Relaxed structures: Sr4CuCoN4

Biaxial strain was applied to Sr4CuCoN4 in the (001) plane. Positive strain is tensile. Indices refer to the conventional cell of the ordered crystal (C2/m). On the tetragonal axes of the simpler crystal in which Co and Cu aren't told apart, (001) is of the type {101}. The atoms and the rest of the lattice relaxed, so that the only stress is the imposed one.

Sr4CuCoN4 (C2/m), relaxed in RPBE (SIESTA):
{"group": "C2/m", "cell": {"a": 13.38, "b": 3.888, "c": 7.722, "beta": 107.13}, "sites": [["Co", "2a", 0, 0, 0], ["Cu", "2c", 0, 0, 0.5], ["N", "4i", 0.1328, 0, 0.0614], ["N", "4i", 0.1473, 0, 0.5781], ["Sr", "4i", 0.147, 0.5, 0.8142], ["Sr", "4i", 0.151, 0.5, 0.3357]]}

Sr4CuCoN4 (C2/m), -0.5% biaxial strain in the (001) plane, relaxed in r2SCAN (VASP):
{"group": "C2/m", "cell": {"a": 13.047, "b": 3.814, "c": 7.623, "beta": 107.02}, "sites": [["Co", "2a", 0, 0, 0], ["Cu", "2c", 0, 0, 0.5], ["N", "4i", 0.1337, 0, 0.0626], ["N", "4i", 0.1471, 0, 0.5784], ["Sr", "4i", 0.1469, 0.5, 0.8152], ["Sr", "4i", 0.1503, 0.5, 0.3352]]}

Sr4CuCoN4 (C2/m), -0.5% biaxial strain in the (001) plane, relaxed in PBEsol (Quantum ESPRESSO) (doubtful):
{"group": "C2/m", "cell": {"a": 12.925, "b": 3.773, "c": 7.522, "beta": 106.92}, "sites": [["Co", "2a", 0, 0, 0], ["Cu", "2c", 0, 0, 0.5], ["N", "4i", 0.1347, 0, 0.063], ["N", "4i", 0.1473, 0, 0.5782], ["Sr", "4i", 0.1466, 0.5, 0.8165], ["Sr", "4i", 0.1502, 0.5, 0.3338]]}

Sr4CuCoN4 (C2/m), -0.5% biaxial strain in the (001) plane, relaxed in RPBE (SIESTA):
{"group": "C2/m", "cell": {"a": 13.314, "b": 3.869, "c": 7.739, "beta": 106.84}, "sites": [["Co", "2d", 0, 0.5, 0.5], ["Cu", "2b", 0, 0.5, 0], ["N", "4i", 0.1332, 0.5, 0.5621], ["N", "4i", 0.1475, 0.5, 0.0784], ["Sr", "4i", 0.147, 0, 0.3145], ["Sr", "4i", 0.1508, 0, 0.8362]]}

Sr4CuCoN4 (C2/m), +0.5% biaxial strain in the (001) plane, relaxed in r2SCAN (VASP):
{"group": "C2/m", "cell": {"a": 13.179, "b": 3.853, "c": 7.587, "beta": 107.67}, "sites": [["Co", "2a", 0, 0, 0], ["Cu", "2c", 0, 0, 0.5], ["N", "4i", 0.1329, 0, 0.0611], ["N", "4i", 0.1467, 0, 0.5775], ["Sr", "4i", 0.147, 0.5, 0.8145], ["Sr", "4i", 0.1506, 0.5, 0.3342]]}

Sr4CuCoN4 (C2/m), +0.5% biaxial strain in the (001) plane, relaxed in PBEsol (Quantum ESPRESSO) (doubtful):
{"group": "C2/m", "cell": {"a": 13.055, "b": 3.811, "c": 7.482, "beta": 107.57}, "sites": [["Co", "2a", 0, 0, 0], ["Cu", "2c", 0, 0, 0.5], ["N", "4i", 0.1339, 0, 0.0617], ["N", "4i", 0.1468, 0, 0.5774], ["Sr", "4i", 0.1467, 0.5, 0.816], ["Sr", "4i", 0.1505, 0.5, 0.3328]]}

Sr4CuCoN4 (C2/m), +0.5% biaxial strain in the (001) plane, relaxed in RPBE (SIESTA):
{"group": "C2/m", "cell": {"a": 13.448, "b": 3.908, "c": 7.706, "beta": 107.42}, "sites": [["Co", "2a", 0, 0, 0], ["Cu", "2c", 0, 0, 0.5], ["N", "4i", 0.1324, 0, 0.0607], ["N", "4i", 0.1471, 0, 0.5777], ["Sr", "4i", 0.1469, 0.5, 0.8138], ["Sr", "4i", 0.1511, 0.5, 0.3352]]}

Sr4CuCoN4 (C2/m), +1% biaxial strain in the (001) plane, relaxed in r2SCAN (VASP):
{"group": "C2/m", "cell": {"a": 13.245, "b": 3.872, "c": 7.571, "beta": 107.99}, "sites": [["Co", "2a", 0, 0, 0], ["Cu", "2c", 0, 0, 0.5], ["N", "4i", 0.1325, 0, 0.0605], ["N", "4i", 0.1465, 0, 0.5772], ["Sr", "4i", 0.147, 0.5, 0.8142], ["Sr", "4i", 0.1507, 0.5, 0.3337]]}

Sr4CuCoN4 (C2/m), +1% biaxial strain in the (001) plane, relaxed in PBEsol (Quantum ESPRESSO) (doubtful):
{"group": "C2/m", "cell": {"a": 13.12, "b": 3.83, "c": 7.466, "beta": 107.88}, "sites": [["Co", "2a", 0, 0, 0], ["Cu", "2c", 0, 0, 0.5], ["N", "4i", 0.1335, 0, 0.0611], ["N", "4i", 0.1466, 0, 0.5772], ["Sr", "4i", 0.1467, 0.5, 0.8157], ["Sr", "4i", 0.1506, 0.5, 0.3324]]}

Sr4CuCoN4 (C2/m), +1% biaxial strain in the (001) plane, relaxed in RPBE (SIESTA):
{"group": "C2/m", "cell": {"a": 13.515, "b": 3.927, "c": 7.69, "beta": 107.7}, "sites": [["Co", "2a", 0, 0, 0], ["Cu", "2c", 0, 0, 0.5], ["N", "4i", 0.132, 0, 0.06], ["N", "4i", 0.1469, 0, 0.5773], ["Sr", "4i", 0.1468, 0.5, 0.8135], ["Sr", "4i", 0.1512, 0.5, 0.3347]]}

Sr4CuCoN4 (C2/m), +1% biaxial strain in the (001) plane, other dimensions held, relaxed in r2SCAN (VASP):
{"group": "C2/m", "cell": {"a": 13.244, "b": 3.872, "c": 7.612, "beta": 107.51}, "sites": [["Co", "2a", 0, 0, 0], ["Cu", "2c", 0, 0, 0.5], ["N", "4i", 0.1322, 0, 0.061], ["N", "4i", 0.1463, 0, 0.5773], ["Sr", "4i", 0.1469, 0.5, 0.8142], ["Sr", "4i", 0.151, 0.5, 0.3347]]}

Sr4CuCoN4 (C2/m), +1% biaxial strain in the (001) plane, other dimensions held, relaxed in PBEsol (Quantum ESPRESSO) (doubtful):
{"group": "C2/m", "cell": {"a": 13.119, "b": 3.83, "c": 7.507, "beta": 107.41}, "sites": [["Co", "2a", 0, 0, 0], ["Cu", "2c", 0, 0, 0.5], ["N", "4i", 0.1332, 0, 0.0615], ["N", "4i", 0.1464, 0, 0.5771], ["Sr", "4i", 0.1466, 0.5, 0.8157], ["Sr", "4i", 0.1509, 0.5, 0.3333]]}

Sr4CuCoN4 (C2/m), +1% biaxial strain in the (001) plane, other dimensions held, relaxed in RPBE (SIESTA):
{"group": "C2/m", "cell": {"a": 13.515, "b": 3.927, "c": 7.73, "beta": 107.3}, "sites": [["Co", "2a", 0, 0, 0], ["Cu", "2c", 0, 0, 0.5], ["N", "4i", 0.1318, 0, 0.0605], ["N", "4i", 0.1467, 0, 0.5774], ["Sr", "4i", 0.1466, 0.5, 0.8134], ["Sr", "4i", 0.1514, 0.5, 0.3356]]}
